Relaxed structures from a DFT study of Si on Nb's site in Nb2O5 (C2/c)

They can include metastable forms and reference structures, such as a clean host or a free molecule. Learned potentials proposed many of the starting structures, and made any amorphous part.

A periodic cell (Nb19O50Si, charge -1), relaxed in r2SCAN:
70
Lattice="6.3972 -7.3394 0.0298 -7.8231 -2.4465 5.3619 -4.9713 -7.3394 -5.4214" pbc="T T T"
Nb -0.49 -13.554 -4.072
O -5.075 -6.738 -4.06
Nb -3.533 -11.139 -4.03
Si -3.423 -6.11 -3.914
O -1.666 -15.052 -3.431
O -1.771 -10.129 -3.386
O 2.245 -12.038 -2.934
O -4.289 -9.542 -2.874
O -0.674 -12.536 -2.559
O -7.096 -10.078 -2.566
O -0.701 -7.596 -2.505
O -3.248 -6.918 -2.211
O -3.243 -11.937 -2.012
O 3.132 -9.431 -2.011
Nb -1.513 -11.058 -1.383
Nb 2.107 -11.011 -1.424
O 0.323 -10.336 -1.418
Nb -7.801 -8.524 -1.407
Nb -4.213 -8.482 -1.42
O -6.017 -7.79 -1.409
Nb -1.426 -6.05 -1.387
O 0.359 -5.331 -1.365
O -6.046 -12.696 -1.349
Nb 2.156 -6.054 -1.309
Nb -4.342 -13.635 -1.199
O -2.403 -14.316 -0.697
O -8.871 -11.845 -0.709
O -2.455 -9.42 -0.722
O 3.983 -6.972 -0.66
O -2.464 -4.53 -0.727
O -4.983 -10.019 -0.211
O 1.428 -7.601 -0.173
O -4.979 -5.17 -0.211
O 1.433 -2.694 -0.095
O -4.913 -15.018 -0.028
O -7.816 -14.396 0.131
O -7.81 -9.487 0.136
O -1.475 -7.056 0.126
O -1.445 -11.97 0.2
O -1.429 -2.154 0.172
O -3.958 -2.81 0.633
O -3.96 -12.577 0.692
O -10.404 -9.993 0.711
O -3.957 -7.665 0.659
O 2.478 -5.266 0.694
O -6.819 -11.706 1.301
Nb -8.654 -10.988 1.305
Nb -5.03 -11.029 1.296
O -0.348 -9.288 1.322
Nb -2.147 -8.615 1.33
O -6.767 -6.879 1.331
Nb -8.567 -6.193 1.303
Nb -4.984 -6.133 1.339
O -0.381 -4.451 1.308
Nb -2.156 -3.708 1.313
Nb 1.463 -8.587 1.364
O -9.638 -7.752 1.902
O -3.172 -10.143 1.978
O -3.184 -5.237 2.002
O -5.66 -9.503 2.521
O 0.721 -7.122 2.578
O -5.703 -4.614 2.562
O -2.141 -7.584 2.843
O -8.563 -5.217 2.848
O -4.657 -6.97 3.37
O -4.641 -2.103 3.37
Nb -2.893 -10.995 4.002
O -1.117 -10.242 3.996
Nb -2.864 -6.035 4.038
Nb -5.728 -3.585 4.09

A periodic cell (Nb19O50Si, charge +1), relaxed in r2SCAN:
70
Lattice="6.3972 -7.3394 0.0298 -7.8231 -2.4465 5.3619 -4.9713 -7.3394 -5.4214" pbc="T T T"
Nb -3.521 -11.053 -4.081
Nb -0.594 -13.532 -4.039
O -5.211 -6.694 -3.883
Si -3.61 -5.987 -3.678
O -1.692 -15.054 -3.382
O -1.743 -10.119 -3.383
O 2.151 -11.936 -2.889
O -4.296 -9.529 -2.886
O -0.751 -7.596 -2.603
O -0.752 -12.48 -2.52
O -7.085 -10.108 -2.536
O -3.293 -6.919 -2.214
O -3.284 -11.9 -2.04
O 3.181 -9.421 -1.966
Nb -7.809 -8.578 -1.391
Nb -4.226 -8.511 -1.403
Nb -1.397 -6.061 -1.419
O 0.365 -5.338 -1.386
Nb -4.178 -13.443 -1.346
O -6.012 -12.84 -1.271
Nb -1.41 -10.997 -1.348
Nb 2.147 -10.951 -1.322
O 0.354 -10.236 -1.31
O -6.043 -7.846 -1.326
Nb 2.165 -6.075 -1.332
O -2.464 -14.38 -0.686
O -8.868 -11.827 -0.661
O -2.479 -9.428 -0.731
O -2.452 -4.548 -0.709
O 3.974 -6.968 -0.641
O -4.987 -10.096 -0.232
O 1.435 -7.596 -0.176
O -4.979 -5.169 -0.213
O 1.457 -2.54 -0.086
O -4.946 -15.322 0.009
O -1.465 -7.089 0.099
O -7.85 -14.39 0.151
O -1.496 -11.99 0.18
O -7.886 -9.578 0.161
O -1.381 -2.152 0.213
O -10.734 -9.368 0.361
O -3.953 -7.697 0.649
O -3.918 -2.808 0.646
O -3.978 -12.66 0.676
O 2.443 -5.219 0.683
Nb -8.353 -11.164 1.315
Nb -4.866 -11.017 1.313
O -0.334 -9.311 1.315
Nb -2.11 -8.584 1.323
O -6.775 -6.903 1.311
Nb -8.578 -6.218 1.337
Nb -4.988 -6.178 1.31
O -0.34 -4.444 1.312
Nb -2.128 -3.74 1.332
O -6.661 -11.871 1.436
Nb 1.464 -8.595 1.35
O -3.154 -10.156 1.958
O -9.721 -7.694 1.994
O -3.177 -5.248 2.007
O -5.672 -9.525 2.5
O -5.721 -4.624 2.481
O 0.71 -7.122 2.565
O -2.151 -7.597 2.849
O -8.555 -5.206 2.848
O -4.625 -2.118 3.314
O -4.663 -6.968 3.36
O -1.117 -10.227 3.905
Nb -2.878 -6.066 4.043
Nb -5.74 -3.584 3.962
Nb -2.868 -10.993 4.056

A periodic cell (Nb19O50Si, charge +3, atomic moments summing to 1.7 μB), relaxed in r2SCAN:
70
Lattice="6.3972 -7.3394 0.0298 -7.8231 -2.4465 5.3619 -4.9713 -7.3394 -5.4214" pbc="T T T"
Nb -3.41 -11.012 -4.154
Nb -0.602 -13.509 -4.091
O -5.265 -7.005 -4.052
Si -3.849 -7.656 -3.568
O -1.735 -14.991 -3.362
O -1.725 -10.126 -3.448
O -4.199 -9.191 -3.002
O -0.685 -12.49 -2.579
O -7.097 -10.008 -2.495
O -0.755 -7.65 -2.51
O -3.218 -11.692 -2.057
O -3.363 -7.022 -2.138
O 3.157 -9.516 -2.043
Nb -1.323 -10.928 -1.378
O 0.485 -10.275 -1.45
Nb -7.852 -8.458 -1.377
Nb -1.48 -6.091 -1.432
Nb -4.173 -13.117 -1.33
O -6.037 -12.69 -1.316
O -6.045 -7.812 -1.294
Nb 2.134 -6.052 -1.341
O 0.329 -5.412 -1.271
Nb -4.339 -8.679 -1.024
Nb 2.226 -10.794 -0.869
O -2.554 -14.274 -0.689
O -8.87 -11.837 -0.744
O -2.435 -9.429 -0.684
O 3.933 -6.99 -0.677
O -2.472 -4.523 -0.663
O -4.963 -5.184 -0.285
O 1.389 -2.734 -0.269
O -5.204 -15.016 -0.245
O -5.027 -10.239 -0.248
O 1.428 -7.622 -0.175
O -7.836 -14.41 0.122
O -1.393 -11.93 0.106
O -7.907 -9.457 0.174
O -1.517 -7.066 0.153
O -1.47 -2.193 0.168
O -3.966 -12.605 0.667
O -10.488 -10.201 0.696
O -3.996 -7.712 0.659
O 2.467 -5.254 0.675
O -3.992 -2.735 0.789
O -5.232 -14.876 0.977
O -6.756 -11.816 1.323
Nb -8.503 -11.008 1.274
Nb -2.079 -8.592 1.348
O -6.726 -6.851 1.313
Nb -8.553 -6.175 1.343
Nb -5.003 -6.071 1.347
O -0.316 -9.309 1.387
Nb -1.998 -3.7 1.425
Nb -5.002 -11.087 1.497
Nb 1.36 -8.326 1.496
O -0.249 -4.369 1.503
O -3.2 -10.112 2.004
O -3.136 -5.209 1.995
O -9.435 -7.608 2.1
O -5.679 -4.547 2.443
O -5.743 -9.522 2.473
O 0.655 -6.93 2.602
O -8.49 -5.058 2.807
O -2.134 -7.58 2.871
O -4.676 -6.96 3.335
O -4.681 -2.017 3.401
Nb -2.789 -10.95 4.023
Nb -2.866 -6.057 4.007
Nb -5.662 -3.572 4.005
O -1.057 -10.182 4.084

A periodic cell (Nb19O50Si, atomic moments summing to 0.8 μB), relaxed in r2SCAN:
70
Lattice="6.3972 -7.3394 0.0298 -7.8231 -2.4465 5.3619 -4.9713 -7.3394 -5.4214" pbc="T T T"
Nb -0.514 -13.545 -4.065
Nb -3.54 -11.121 -4.032
O -5.096 -6.721 -4.044
Si -3.467 -6.062 -3.862
O -1.678 -15.05 -3.413
O -1.777 -10.106 -3.382
O 2.225 -12.015 -2.923
O -4.299 -9.542 -2.869
O -0.694 -12.518 -2.554
O -7.097 -10.083 -2.56
O -0.704 -7.587 -2.518
O -3.262 -6.919 -2.219
O -3.255 -11.933 -2.01
O 3.141 -9.43 -1.995
Nb -1.491 -11.04 -1.37
Nb 2.112 -10.994 -1.398
O 0.324 -10.31 -1.396
Nb -7.798 -8.53 -1.42
Nb -4.213 -8.485 -1.414
O -6.027 -7.797 -1.388
Nb -1.411 -6.045 -1.385
O 0.361 -5.322 -1.351
O -6.047 -12.721 -1.324
Nb 2.159 -6.059 -1.309
Nb -4.305 -13.566 -1.241
O -2.425 -14.337 -0.689
O -8.883 -11.838 -0.692
O -2.471 -9.424 -0.72
O -2.466 -4.534 -0.721
O 3.973 -6.97 -0.65
O -5 -10.031 -0.213
O 1.421 -7.593 -0.162
O -4.984 -5.17 -0.215
O 1.432 -2.642 -0.079
O -4.904 -15.015 0.002
O -7.831 -14.389 0.139
O -7.868 -9.507 0.136
O -1.478 -7.066 0.123
O -1.449 -11.978 0.194
O -1.421 -2.154 0.185
O -3.954 -2.811 0.633
O -3.951 -12.579 0.694
O -10.454 -9.911 0.704
O -3.958 -7.675 0.656
O 2.47 -5.248 0.703
O -6.783 -11.741 1.339
Nb -8.551 -11.033 1.317
Nb -4.979 -11.014 1.305
O -0.348 -9.295 1.324
Nb -2.138 -8.601 1.337
O -6.769 -6.891 1.328
Nb -8.561 -6.195 1.316
Nb -4.983 -6.149 1.324
O -0.376 -4.456 1.314
Nb -2.153 -3.717 1.316
Nb 1.46 -8.599 1.359
O -9.649 -7.742 1.931
O -3.176 -10.14 1.979
O -3.191 -5.238 2.003
O -5.671 -9.505 2.521
O -5.72 -4.627 2.531
O 0.71 -7.13 2.592
O -2.145 -7.582 2.85
O -8.56 -5.209 2.852
O -4.662 -6.968 3.37
O -4.645 -2.112 3.361
Nb -2.888 -10.993 4.019
O -1.117 -10.231 3.984
Nb -2.884 -6.038 4.042
Nb -5.738 -3.603 4.038

A periodic cell (Nb19O50Si, charge +2, atomic moments summing to 0.9 μB), relaxed in r2SCAN:
70
Lattice="6.3972 -7.3394 0.0298 -7.8231 -2.4465 5.3619 -4.9713 -7.3394 -5.4214" pbc="T T T"
Nb -3.504 -11.032 -4.122
Nb -0.584 -13.513 -4.032
O -5.176 -6.664 -3.833
Si -3.639 -5.956 -3.477
O -1.683 -15.032 -3.365
O -1.737 -10.109 -3.392
O -4.284 -9.491 -2.925
O 2.131 -11.89 -2.845
O -0.764 -7.597 -2.584
O -0.752 -12.461 -2.522
O -7.101 -10.098 -2.515
O -3.266 -11.815 -2.084
O -3.306 -6.911 -2.117
O 3.192 -9.408 -1.956
Nb -4.16 -13.314 -1.404
Nb -7.827 -8.568 -1.397
Nb -4.245 -8.56 -1.389
Nb -1.375 -6.065 -1.381
O 0.384 -5.336 -1.375
O -6.014 -12.815 -1.303
Nb -1.381 -10.971 -1.341
Nb 2.162 -10.909 -1.257
O 0.369 -10.202 -1.284
O -6.059 -7.856 -1.295
Nb 2.183 -6.08 -1.334
O -2.555 -14.387 -0.693
O -8.872 -11.835 -0.678
O -2.474 -9.427 -0.73
O -2.435 -4.54 -0.685
O 3.998 -6.968 -0.632
O -4.989 -10.124 -0.237
O 1.448 -7.591 -0.173
O -4.972 -5.183 -0.225
O 1.457 -2.557 -0.143
O -4.906 -15.465 0.092
O -7.818 -14.392 0.146
O -1.437 -7.084 0.138
O -1.526 -12.007 0.158
O -8.008 -9.553 0.166
O -1.376 -2.154 0.221
O -10.799 -9.367 0.402
O -4.017 -12.691 0.651
O -3.943 -7.724 0.653
O 2.47 -5.211 0.682
O -3.914 -2.793 0.67
Nb -8.356 -11.154 1.323
Nb -4.853 -11.02 1.334
O -0.326 -9.32 1.325
Nb -2.1 -8.586 1.33
O -6.803 -6.917 1.284
Nb -8.6 -6.235 1.321
Nb -4.99 -6.218 1.276
O -0.325 -4.431 1.334
O -6.658 -11.851 1.438
Nb 1.452 -8.564 1.369
Nb -2.12 -3.744 1.35
O -3.139 -10.17 1.958
O -9.775 -7.727 2.014
O -3.184 -5.252 1.998
O -5.751 -4.642 2.386
O -5.665 -9.521 2.492
O 0.711 -7.091 2.567
O -8.571 -5.219 2.826
O -2.146 -7.613 2.865
O -4.664 -6.964 3.348
O -4.648 -2.119 3.316
O -1.075 -10.251 3.938
Nb -5.701 -3.657 3.878
Nb -2.873 -6.075 4.028
Nb -2.842 -10.994 4.065

A periodic cell (Nb47O120Si, charge -1), relaxed in r2SCAN:
168
Lattice="-12.7944 0 -0.0595 -3.5454 7.3394 -10.813 -3.5454 -7.3394 -10.813" pbc="T T T"
O -17.483 -0.214 -20.908
O -7.182 0.592 -20.25
O -10.176 -0.369 -19.647
O -12.746 0.279 -19.105
O -15.605 -0.286 -18.746
O -18.157 0.41 -18.47
O -11.739 -2.08 -18.263
Nb -16.331 1.273 -17.653
Nb -9.942 -1.162 -17.609
Nb -6.351 -1.133 -17.629
O -8.148 -0.444 -17.609
Nb -12.769 1.241 -17.557
O -14.562 1.996 -17.624
O -17.375 -2.062 -17.004
O -17.369 2.801 -16.982
O -10.963 0.359 -16.915
O -7.086 -2.701 -16.438
O -13.477 -0.278 -16.376
O -7.094 2.146 -16.441
O -9.938 -2.17 -16.081
O -16.383 0.279 -16.125
O -9.93 2.702 -16.047
O -12.456 -2.821 -15.568
O -6.08 -0.353 -15.568
O -12.467 2.11 -15.529
O -8.863 -4.443 -14.923
Nb -10.643 -3.712 -14.909
Nb -7.085 -3.693 -14.914
O -15.293 -1.995 -14.938
Nb -17.071 -1.261 -14.943
O -8.89 0.458 -14.875
Nb -10.688 1.178 -14.85
Nb -7.108 1.178 -14.89
O -15.281 2.909 -14.906
Nb -17.076 3.62 -14.936
Nb -13.505 3.662 -14.861
Nb -13.494 -1.323 -14.849
O -5.283 -2.804 -14.229
O -11.695 -0.372 -14.219
O -5.302 2.077 -14.222
O -11.682 4.539 -14.211
O -14.205 -4.687 -13.684
O -7.815 -2.184 -13.727
O -14.219 0.26 -13.728
O -7.816 2.731 -13.726
O -14.2 5.194 -13.67
O -17.044 -5.173 -13.404
O -10.634 -2.755 -13.363
O -17.064 -0.279 -13.409
O -17.055 4.593 -13.392
O -10.667 2.176 -13.328
O -6.761 -4.536 -12.857
O -13.184 -2.152 -12.847
O -6.803 0.346 -12.845
O -13.187 2.812 -12.839
O -6.782 5.246 -12.84
Nb -11.325 -6.072 -12.213
Nb -7.751 -6.074 -12.168
O -9.54 -5.35 -12.2
Nb -4.977 -3.619 -12.172
O -15.977 -2.937 -12.197
Nb -11.478 -1.276 -12.183
Nb -7.864 -1.194 -12.189
O -9.641 -0.526 -12.208
Nb -14.212 1.255 -12.204
Nb -5.002 1.251 -12.173
O -16.002 1.973 -12.215
Nb -11.396 3.738 -12.169
Nb -7.813 3.709 -12.184
O -9.598 4.437 -12.177
Nb -4.979 6.135 -12.182
Nb -14.223 6.238 -12.149
Nb -14.282 -3.872 -12.026
O -12.332 -4.538 -11.532
O -6 -2.092 -11.518
O -12.407 0.341 -11.526
O -6.008 2.803 -11.522
O -12.42 5.283 -11.507
O -14.926 -0.289 -11.05
O -8.507 -2.755 -11.015
O -8.524 2.156 -11.031
O -14.927 4.66 -11.015
O -8.495 7.064 -11.018
O -14.845 -5.258 -10.865
O -11.34 -7.041 -10.67
O -4.953 -4.628 -10.647
O -11.372 -2.205 -10.618
O -4.982 0.267 -10.641
O -11.378 2.732 -10.65
O -4.961 5.176 -10.63
O -7.504 -0.376 -10.152
O -13.899 2.082 -10.169
O -7.442 -5.276 -10.137
O -13.876 -2.823 -10.148
O -7.497 4.529 -10.141
Nb -5.45 -6.223 -9.476
O -10.286 -4.476 -9.477
Nb -12.073 -3.777 -9.487
Nb -8.47 -3.784 -9.501
O -3.906 -2.006 -9.469
Nb -14.913 -1.285 -9.522
Nb -5.699 -1.29 -9.483
O -10.301 0.454 -9.495
Nb -12.089 1.164 -9.508
Nb -8.512 1.172 -9.494
O -3.909 2.908 -9.478
Nb -14.915 3.625 -9.518
Nb -5.699 3.631 -9.472
O -10.324 5.433 -9.503
Nb -12.161 6.146 -9.513
Nb -8.519 6.088 -9.481
Si -14.779 -6.128 -9.365
O -13.166 -5.332 -8.901
O -13.103 -0.381 -8.851
O -6.705 -2.832 -8.825
O -6.713 2.075 -8.832
O -13.121 4.554 -8.847
O -15.494 -4.712 -8.42
O -9.218 -2.208 -8.316
O -2.827 0.269 -8.302
O -9.229 2.728 -8.337
O -2.864 5.176 -8.303
O -5.63 -5.197 -7.963
O -5.69 -0.29 -7.956
O -12.094 2.171 -7.98
O -12.106 -2.792 -7.948
O -5.678 4.595 -7.931
O -14.611 -2.107 -7.489
O -8.205 0.351 -7.456
O -14.611 2.818 -7.484
O -8.188 -4.566 -7.432
Nb -6.387 -3.682 -6.784
Nb -2.813 -3.701 -6.846
O -4.597 -2.96 -6.822
Nb -12.8 -1.203 -6.815
Nb -9.21 -1.212 -6.802
O -11.012 -0.495 -6.822
Nb -6.402 1.254 -6.788
Nb -2.825 1.263 -6.772
O -4.614 1.98 -6.792
Nb -12.796 3.721 -6.825
Nb -9.22 3.711 -6.8
O -11.007 4.434 -6.808
O -13.819 0.35 -6.167
O -7.409 -2.113 -6.127
O -7.421 2.8 -6.144
O -9.951 -2.712 -5.595
O -3.555 -0.276 -5.607
O -9.942 2.176 -5.629
O -12.797 -2.175 -5.27
O -6.388 0.272 -5.253
O -12.804 2.734 -5.291
O -2.527 -2.822 -4.747
O -8.906 -0.357 -4.742
O -2.518 2.086 -4.738
O -5.327 -1.994 -4.088
Nb -7.118 -1.27 -4.088
Nb -3.538 -1.28 -4.087
O -11.724 0.458 -4.127
Nb -13.512 1.178 -4.121
Nb -9.938 1.196 -4.087
O -1.732 -0.373 -3.412
O -8.117 2.084 -3.436
O -4.22 0.259 -2.882
O -7.075 -0.283 -2.553
O -9.598 0.361 -2.042
O -12.467 -0.429 -1.433
O -2.396 0.358 -0.676

A periodic cell (Nb47O120Si, charge +1), relaxed in r2SCAN:
168
Lattice="-12.7944 0 -0.0595 -3.5454 7.3394 -10.813 -3.5454 -7.3394 -10.813" pbc="T T T"
O -7.289 0.638 -20.092
O -10.173 -0.378 -19.618
O -12.751 0.271 -19.135
O -15.636 -0.267 -18.855
O -18.183 0.424 -18.473
O -11.697 -2.088 -18.219
Nb -16.306 1.267 -17.668
Nb -6.353 -1.166 -17.589
Nb -12.742 1.254 -17.6
O -14.542 1.988 -17.636
Nb -9.917 -1.2 -17.54
O -8.135 -0.455 -17.548
O -17.367 -2.075 -16.994
O -17.366 2.782 -16.97
O -10.959 0.346 -16.917
O -7.082 -2.72 -16.425
O -13.494 -0.289 -16.447
O -7.1 2.163 -16.422
O -16.362 0.244 -16.153
O -9.907 -2.176 -16.009
O -9.95 2.715 -16.04
O -6.059 -0.354 -15.556
O -12.443 -2.812 -15.544
O -12.467 2.076 -15.55
O -8.856 -4.442 -14.871
Nb -10.645 -3.731 -14.869
Nb -7.07 -3.706 -14.894
O -15.267 -1.996 -14.91
Nb -17.045 -1.26 -14.931
Nb -13.477 -1.272 -14.916
O -8.879 0.458 -14.86
Nb -10.663 1.178 -14.86
Nb -7.085 1.179 -14.886
O -15.267 2.884 -14.925
Nb -17.053 3.606 -14.934
Nb -13.487 3.619 -14.911
O -5.264 -2.808 -14.211
O -11.684 -0.378 -14.211
O -5.29 2.071 -14.218
O -11.702 4.543 -14.22
O -14.202 -4.691 -13.683
O -7.791 -2.173 -13.721
O -14.193 0.266 -13.746
O -7.808 2.723 -13.716
O -14.239 5.17 -13.738
O -17.048 -5.18 -13.395
O -17.033 -0.279 -13.397
O -17.061 4.58 -13.393
O -10.657 -2.743 -13.332
O -10.674 2.177 -13.335
O -13.197 -2.143 -12.857
O -13.192 2.826 -12.852
O -6.759 -4.538 -12.837
O -6.771 0.349 -12.836
O -6.782 5.246 -12.837
Nb -14.254 6.204 -12.254
Nb -11.343 -6.13 -12.2
Nb -7.757 -6.069 -12.157
O -9.575 -5.39 -12.159
Nb -14.102 -3.677 -12.171
Nb -4.953 -3.638 -12.167
Nb -11.353 -1.199 -12.17
Nb -7.784 -1.2 -12.18
O -9.581 -0.476 -12.16
Nb -14.197 1.254 -12.213
Nb -4.975 1.26 -12.162
O -15.975 1.984 -12.219
Nb -11.403 3.737 -12.192
Nb -7.81 3.699 -12.18
O -9.603 4.427 -12.177
Nb -4.998 6.126 -12.178
O -15.925 -3.045 -12.111
O -12.385 -4.597 -11.508
O -5.974 -2.094 -11.518
O -12.388 0.353 -11.539
O -5.988 2.804 -11.514
O -12.416 5.315 -11.459
O -14.902 -0.3 -11.052
O -8.505 -2.744 -11.027
O -8.511 2.171 -11.011
O -8.491 7.035 -11.012
O -14.882 4.797 -10.95
O -14.847 -5.547 -10.809
O -11.415 -2.205 -10.651
O -11.377 2.747 -10.663
O -11.396 -7.127 -10.649
O -4.957 -4.621 -10.625
O -4.964 0.271 -10.634
O -4.934 5.175 -10.623
O -14.243 -6.922 -10.437
O -13.883 2.108 -10.185
O -7.476 -5.263 -10.131
O -13.915 -2.88 -10.15
O -7.481 -0.368 -10.139
O -7.443 4.525 -10.141
Nb -5.515 -6.169 -9.462
O -10.31 -4.457 -9.488
Nb -12.106 -3.767 -9.463
Nb -8.501 -3.752 -9.502
O -3.893 -1.989 -9.455
Nb -14.901 -1.284 -9.517
Nb -5.685 -1.277 -9.46
O -10.292 0.467 -9.497
Nb -12.077 1.174 -9.505
Nb -8.494 1.175 -9.48
O -3.858 2.915 -9.489
Nb -14.874 3.647 -9.507
Nb -5.655 3.62 -9.458
Nb -11.849 5.968 -9.492
Nb -8.345 6.113 -9.458
O -10.152 5.258 -9.382
Si -14.953 -5.992 -9.111
O -13.097 -0.372 -8.858
O -13.074 4.567 -8.855
O -13.238 -5.248 -8.807
O -6.71 -2.814 -8.816
O -6.688 2.082 -8.818
O -2.798 -4.603 -8.313
O -9.227 -2.182 -8.333
O -2.815 0.276 -8.305
O -9.206 2.716 -8.31
O -2.849 5.173 -8.281
O -12.081 -2.746 -7.953
O -12.079 2.176 -7.978
O -5.684 -5.167 -7.929
O -5.673 -0.283 -7.931
O -5.654 4.602 -7.921
O -14.598 -2.083 -7.468
O -14.589 2.829 -7.501
O -8.207 -4.537 -7.435
O -8.188 0.355 -7.447
Nb -6.39 -3.658 -6.775
O -4.604 -2.907 -6.768
Nb -12.779 -1.184 -6.801
Nb -9.208 -1.2 -6.808
O -10.997 -0.465 -6.807
Nb -6.388 1.259 -6.768
Nb -2.812 1.269 -6.777
O -4.599 1.987 -6.778
Nb -12.778 3.712 -6.803
Nb -9.204 3.713 -6.786
O -10.997 4.446 -6.798
Nb -2.821 -3.611 -6.744
O -13.811 0.363 -6.165
O -7.417 -2.099 -6.119
O -7.406 2.803 -6.104
O -9.943 -2.73 -5.625
O -3.547 -0.271 -5.608
O -9.932 2.191 -5.617
O -12.789 -2.176 -5.271
O -12.786 2.729 -5.273
O -6.379 0.274 -5.233
O -8.9 -0.362 -4.756
O -2.521 -2.814 -4.739
O -2.505 2.087 -4.733
O -5.324 -2 -4.077
Nb -7.105 -1.278 -4.093
Nb -3.54 -1.255 -4.077
O -11.717 0.448 -4.136
Nb -13.507 1.17 -4.112
Nb -9.932 1.165 -4.106
O -1.744 -0.371 -3.419
O -8.12 2.068 -3.398
O -4.233 0.268 -2.875
O -7.078 -0.305 -2.539
O -9.596 0.33 -2.096
O -12.491 -0.445 -1.526
O -2.419 0.356 -0.658

A periodic cell (Nb47O120Si, charge +3, atomic moments summing to 1.7 μB), relaxed in r2SCAN:
168
Lattice="-12.7944 0 -0.0595 -3.5454 7.3394 -10.813 -3.5454 -7.3394 -10.813" pbc="T T T"
O -17.566 -0.426 -20.919
O -7.379 0.294 -20.261
Si -18.759 -0.345 -19.829
O -10.246 -0.333 -19.645
O -12.786 0.32 -19.162
O -15.669 -0.299 -18.782
O -18.279 0.307 -18.389
O -11.747 -2.062 -18.258
Nb -16.387 1.265 -17.716
Nb -9.975 -1.164 -17.582
Nb -12.783 1.305 -17.629
O -14.594 1.956 -17.554
O -8.154 -0.479 -17.543
Nb -6.479 -1.322 -17.206
O -10.972 0.387 -16.95
O -17.413 2.808 -16.96
O -17.372 -2.115 -16.926
O -13.479 -0.268 -16.516
O -7.078 2.147 -16.492
O -7.158 -2.877 -16.425
O -16.427 0.254 -16.143
O -9.897 2.75 -16.074
O -9.933 -2.154 -16.049
O -12.441 -2.78 -15.559
O -12.429 2.111 -15.576
O -6.108 -0.368 -15.529
Nb -13.427 -1.196 -14.96
Nb -10.659 -3.676 -14.88
O -15.206 -1.98 -14.873
Nb -16.963 -1.25 -14.912
O -8.843 0.491 -14.893
Nb -10.633 1.226 -14.901
Nb -7.1 1.297 -14.862
O -15.196 2.878 -14.857
Nb -16.924 3.613 -14.885
Nb -13.408 3.667 -14.904
O -8.862 -4.439 -14.839
Nb -7.075 -3.82 -14.737
O -11.649 -0.327 -14.264
O -5.256 -2.792 -14.202
O -5.258 2.115 -14.237
O -11.662 4.56 -14.227
O -7.775 -2.141 -13.751
O -14.176 0.327 -13.794
O -14.188 -4.604 -13.685
O -7.795 2.784 -13.741
O -14.201 5.181 -13.738
O -17.034 -5.152 -13.387
O -10.639 -2.682 -13.358
O -17.02 -0.254 -13.388
O -10.627 2.195 -13.355
O -17.031 4.625 -13.377
O -13.132 -1.99 -12.92
O -6.743 0.394 -12.863
O -6.773 -4.506 -12.806
O -13.141 2.829 -12.845
O -6.79 5.306 -12.819
Nb -14.049 -3.472 -12.26
Nb -11.395 -6.086 -12.181
Nb -4.905 -3.589 -12.169
O -15.913 -2.929 -12.158
Nb -7.728 -1.169 -12.209
Nb -11.272 -1.104 -12.186
O -9.505 -0.399 -12.173
Nb -14.179 1.276 -12.239
Nb -4.955 1.29 -12.164
O -15.962 2.012 -12.219
Nb -11.364 3.714 -12.168
Nb -7.792 3.752 -12.159
O -9.572 4.456 -12.175
Nb -14.209 6.159 -12.203
Nb -4.966 6.166 -12.161
O -9.605 -5.314 -12.121
Nb -7.834 -6.006 -12.016
O -12.464 -4.538 -11.514
O -5.953 -2.066 -11.532
O -12.369 0.4 -11.54
O -5.982 2.835 -11.516
O -12.389 5.277 -11.512
O -8.477 -2.716 -11.052
O -14.888 -0.277 -11.081
O -15.116 -5.225 -11
O -8.5 2.188 -11.026
O -14.919 4.599 -11.045
O -8.532 7.063 -11.027
O -11.333 -2.133 -10.705
O -11.428 -7.045 -10.631
O -4.946 -4.633 -10.65
O -4.942 0.311 -10.626
O -11.351 2.748 -10.628
O -4.955 5.179 -10.629
O -13.875 -2.808 -10.194
O -13.89 2.091 -10.172
O -7.456 -5.247 -10.123
O -7.454 -0.344 -10.139
O -7.482 4.555 -10.143
O -15.208 -5.031 -9.79
Nb -5.57 -6.18 -9.487
O -10.26 -4.396 -9.479
Nb -12.076 -3.707 -9.468
Nb -8.493 -3.655 -9.491
O -3.879 -1.99 -9.495
Nb -14.905 -1.248 -9.536
Nb -5.661 -1.229 -9.459
O -10.276 0.466 -9.469
Nb -12.053 1.167 -9.498
Nb -8.475 1.196 -9.496
Nb -14.859 3.605 -9.513
Nb -5.665 3.644 -9.461
O -10.275 5.359 -9.456
Nb -12.042 6.051 -9.506
Nb -8.474 6.097 -9.463
O -3.872 2.956 -9.4
O -6.675 -2.791 -8.831
O -13.102 -0.36 -8.829
O -6.695 2.101 -8.811
O -13.1 4.528 -8.83
O -12.97 -5.165 -8.731
O -2.772 5.467 -8.379
O -9.198 -2.127 -8.33
O -2.817 0.285 -8.302
O -9.22 2.732 -8.32
O -5.601 -5.183 -7.969
O -12.026 -2.641 -7.968
O -12.101 2.163 -7.962
O -5.654 -0.27 -7.914
O -5.679 4.646 -7.939
O -8.154 -4.509 -7.45
O -14.615 -2.156 -7.517
O -14.635 2.866 -7.465
O -8.18 0.381 -7.43
O -4.533 -2.978 -6.874
Nb -6.389 -3.629 -6.807
Nb -12.731 -1.163 -6.816
Nb -9.18 -1.159 -6.784
Nb -6.378 1.287 -6.76
Nb -2.799 1.264 -6.768
O -4.59 1.983 -6.752
Nb -12.774 3.707 -6.801
Nb -9.214 3.708 -6.789
O -11.005 4.444 -6.782
O -10.983 -0.423 -6.735
Nb -2.767 -3.405 -6.356
O -13.815 0.356 -6.155
O -7.38 -2.072 -6.119
O -7.41 2.826 -6.109
O -9.922 -2.711 -5.634
O -3.539 -0.274 -5.591
O -9.94 2.197 -5.601
O -12.831 -2.196 -5.286
O -12.784 2.708 -5.27
O -6.368 0.305 -5.213
O -8.89 -0.334 -4.729
O -2.514 2.069 -4.684
O -2.57 -2.737 -4.631
Nb -7.092 -1.229 -4.067
O -11.692 0.451 -4.078
Nb -13.461 1.185 -4.099
Nb -9.916 1.204 -4.075
O -5.31 -1.964 -4.048
Nb -3.626 -1.024 -3.93
O -1.73 -0.338 -3.38
O -8.128 2.118 -3.388
O -4.302 0.418 -2.867
O -7.097 -0.25 -2.514
O -9.632 0.371 -2.022
O -12.435 -0.437 -1.419
O -2.447 0.369 -0.69
